Monoclinic Tl3AlGa2Se4Te2 from first principles

This crystal was built from In3Ga3Se4Te2 (Cm; itself made from InSe by substitution) by replacing In by Tl, then replacing 33.3% of the Ga by Al in an ordered pattern.

r2SCAN+D3(BJ): meta-GGA DFT (our DFT code), gave the structure
HSE06+D3(BJ): hybrid DFT (our DFT code), at the r2SCAN+D3(BJ) geometry
rVV10: plane-wave DFT (our DFT code), relaxed for itself

Computing times, on virtual CPUs of a shared Intel Xeon server
Method | k-points | One run
r2SCAN+D3(BJ) (our DFT code) | 7×7×7 | 4.8 min on 16 CPUs
r2SCAN+D3(BJ) (VASP) | 7×7×7 | not given
rVV10 (our DFT code) | 7×7×7 | 3.4 min on 16 CPUs
r2SCAN+D4 (our DFT code) | 7×7×7 | 13 min on 2 CPUs
HSE06+D3(BJ) (our DFT code) | 4×4×4 | 4.8 min on 6 CPUs
PBEsol0 (our DFT code) | 4×4×4 | 8.2 min on 6 CPUs
One run is the wall time to compute the 12-atom cell from scratch, at fixed geometry with those k-points, plus any analysis of its bands, orbitals and charges, which differs between methods.

Spin-orbit coupling is left out of the properties listed below, though the crystal holds Te and Tl.

data_Tl3AlGa2Se4Te2
_symmetry_space_group_name_H-M 'Cm'
_symmetry_Int_Tables_number 8
_cell_length_a 17.036
_cell_length_b 4.042
_cell_length_c 12.53
_cell_angle_alpha 90
_cell_angle_beta 123.74
_cell_angle_gamma 90
loop_
_atom_site_label
_atom_site_fract_x
_atom_site_fract_y
_atom_site_fract_z
Al1 0.5308 0 0.3901
Ga1 0.6582 0 0.3482
Ga2 0.343 0 0.6642
Se1 0.8292 0 0.5388
Se2 0.5721 0 0.6054
Se3 0.5024 0 0.8501
Se4 0.215 0 0.928
Tl1 0.8396 0 0.0269
Tl2 0.988 0 0.9877
Tl3 0.2036 0 0.6993
Te1 0.1771 0 0.2235
Te2 0.9103 0 0.2954

Method | Band gap (eV) | Formation energy (eV/atom) | Volume per atom (Å³)
r2SCAN+D3(BJ) | 0.07 | −0.401 | 29.89
HSE06+D3(BJ) | 0.31 | n/a | n/a
rVV10 | 0.05 | −0.293 | 31.12

The r2SCAN+D3(BJ) gap is so narrow that the bands may be crossed or inverted. The hybrid PBEsol0 in our DFT code disagrees on the band gap, giving 0.78 eV. The machine-learned potential PET-OMAD-S+D3(BJ) disagrees on the volume per atom, giving 27.59 Å³.

At 0 K, the machine-learned potential PET-OMAD-S+D3(BJ) finds no imaginary vibration in a supercell of 24 atoms.